Relaxed structures: IrInO4

One point defect at a time was put into IrInO4: In vacancy; Ir vacancy; In-on-Ir antisite. The perfect cell has 24 atoms. Its lattice was held, and the atoms relaxed.

A neutral In vacancy in IrInO4 (P2/c), 24-atom cell, relaxed in r2SCAN:
23
Lattice="-4.3543 0 -5.2988 4.8593 0 -5.3333 4.6068 -5.7527 -0.0173" pbc="T T T"
Ir 2.745 -3.755 -9.312
In 0.435 -0.859 -9.191
O 3.875 -4.912 -8.522
O 3.692 -2.243 -8.336
O 1.694 -3.516 -7.653
O 1.511 -0.875 -7.339
Ir 2.674 -2.06 -6.665
O -0.88 -0.875 -5.952
O 3.777 -0.746 -5.792
O -1.062 -3.516 -5.637
O 3.459 -3.428 -5.605
O 1.519 -2.262 -4.989
O 6.153 -2.243 -4.989
O 1.369 -5.048 -4.777
O 5.97 -4.912 -4.802
In 0.196 -0.859 -4.099
Ir 2.493 -3.701 -3.996
O 3.617 -5.048 -3.214
O 3.466 -2.262 -3.002
O 1.526 -3.428 -2.387
O 1.209 -0.746 -2.2
In 4.67 -4.863 -1.346
Ir 2.312 -2.06 -1.326

A neutral In vacancy in IrInO4 (P2/c), 24-atom cell, relaxed in PBEsol:
23
Lattice="-4.3472 0 -5.2828 4.8566 0 -5.3215 4.6019 -5.7593 -0.0194" pbc="T T T"
Ir 2.747 -3.755 -9.289
In 0.44 -0.861 -9.161
O 3.867 -4.931 -8.501
O 3.69 -2.255 -8.307
O 1.691 -3.499 -7.647
O 1.514 -0.858 -7.314
Ir 2.673 -2.065 -6.647
O -0.877 -0.858 -5.942
O 3.776 -0.749 -5.781
O -1.055 -3.499 -5.608
O 3.468 -3.432 -5.585
O 1.521 -2.281 -4.99
O 6.151 -2.255 -4.987
O 1.372 -5.051 -4.766
O 5.973 -4.931 -4.794
In 0.197 -0.861 -4.095
Ir 2.492 -3.705 -3.986
O 3.612 -5.051 -3.206
O 3.463 -2.281 -2.982
O 1.516 -3.432 -2.387
O 1.208 -0.749 -2.192
In 4.666 -4.865 -1.345
Ir 2.311 -2.065 -1.326

A neutral Ir vacancy in IrInO4 (P2/c), 24-atom cell, relaxed in r2SCAN:
23
Lattice="-4.3543 0 -5.2988 4.8593 0 -5.3333 4.6068 -5.7527 -0.0173" pbc="T T T"
Ir 2.798 -3.651 -9.422
In 0.442 -0.905 -9.303
O 3.845 -4.997 -8.527
O 3.658 -2.266 -8.291
O 1.725 -3.475 -7.677
O 1.499 -0.746 -7.432
Ir 2.619 -2.06 -6.654
In 4.837 -4.856 -6.631
O 3.739 -0.746 -5.876
O -0.779 -0.65 -5.717
O 3.513 -3.475 -5.63
O -0.842 -3.536 -5.405
O 1.58 -2.266 -5.017
O 6.112 -4.98 -4.871
O 1.393 -4.997 -4.78
O 6.035 -2.397 -4.846
In 0.189 -0.912 -3.987
Ir 2.44 -3.651 -3.885
O 3.557 -2.397 -3.162
O 3.48 -4.98 -3.137
O 1.221 -3.536 -2.569
O 1.158 -0.65 -2.257
In 4.755 -4.856 -1.378

A neutral Ir vacancy in IrInO4 (P2/c), 24-atom cell, relaxed in PBEsol:
23
Lattice="-4.3472 0 -5.2828 4.8566 0 -5.3215 4.6019 -5.7593 -0.0194" pbc="T T T"
Ir 2.805 -3.657 -9.395
In 0.446 -0.929 -9.279
O 3.855 -5.005 -8.511
O 3.663 -2.279 -8.264
O 1.729 -3.477 -7.669
O 1.509 -0.753 -7.411
In 4.854 -4.85 -6.62
Ir 2.619 -2.071 -6.637
O 3.73 -0.753 -5.864
O -0.771 -0.637 -5.709
O 3.51 -3.477 -5.605
O -0.826 -3.516 -5.394
O 1.576 -2.279 -5.01
O 6.138 -4.999 -4.872
O 6.034 -2.407 -4.86
O 1.384 -5.005 -4.763
In 0.191 -0.902 -3.977
Ir 2.433 -3.657 -3.88
O 3.448 -4.999 -3.12
O 3.551 -2.407 -3.132
O 1.208 -3.516 -2.559
O 1.153 -0.637 -2.244
In 4.732 -4.85 -1.372

A neutral In-on-Ir antisite in IrInO4 (P2/c), 24-atom cell, relaxed in r2SCAN:
24
Lattice="-4.3543 0 -5.2988 4.8593 0 -5.3333 4.6068 -5.7527 -0.0173" pbc="T T T"
Ir 2.772 -3.737 -9.318
In 0.442 -0.994 -9.303
O 3.888 -5.066 -8.506
O 3.656 -2.302 -8.311
O 1.701 -3.471 -7.645
O 1.529 -0.749 -7.455
In 4.967 -4.799 -6.668
Ir 2.619 -2.066 -6.654
O 3.709 -0.749 -5.852
O 3.537 -3.471 -5.662
O -0.73 -0.558 -5.739
O -0.952 -3.505 -5.505
O 1.582 -2.302 -4.996
O 6.067 -2.376 -4.934
O 1.35 -5.066 -4.801
O 6.051 -5.006 -4.808
Ir 2.465 -3.737 -3.99
In 0.189 -0.948 -3.987
O 3.541 -5.006 -3.2
O 3.525 -2.376 -3.075
O 1.331 -3.505 -2.469
O 1.109 -0.558 -2.235
In 4.625 -4.799 -1.341
In 2.367 -1.885 -1.338

A neutral In-on-Ir antisite in IrInO4 (P2/c), 24-atom cell, relaxed in PBEsol:
24
Lattice="-4.3472 0 -5.2828 4.8566 0 -5.3215 4.6019 -5.7593 -0.0194" pbc="T T T"
Ir 2.778 -3.741 -9.29
In 0.446 -1.003 -9.279
O 3.892 -5.072 -8.484
O 3.663 -2.311 -8.278
O 1.707 -3.472 -7.639
O 1.531 -0.751 -7.435
In 4.979 -4.797 -6.649
Ir 2.619 -2.07 -6.637
O 3.707 -0.751 -5.84
O -0.734 -0.541 -5.723
O 3.532 -3.472 -5.636
O -0.943 -3.492 -5.477
O 1.575 -2.311 -4.996
O 6.053 -2.399 -4.933
O 1.347 -5.072 -4.791
O 6.07 -5.031 -4.807
Ir 2.46 -3.741 -3.984
In 0.191 -0.946 -3.977
O 3.516 -5.031 -3.185
O 3.533 -2.399 -3.059
O 1.325 -3.492 -2.476
O 1.116 -0.541 -2.23
In 4.607 -4.797 -1.343
In 2.365 -1.878 -1.335
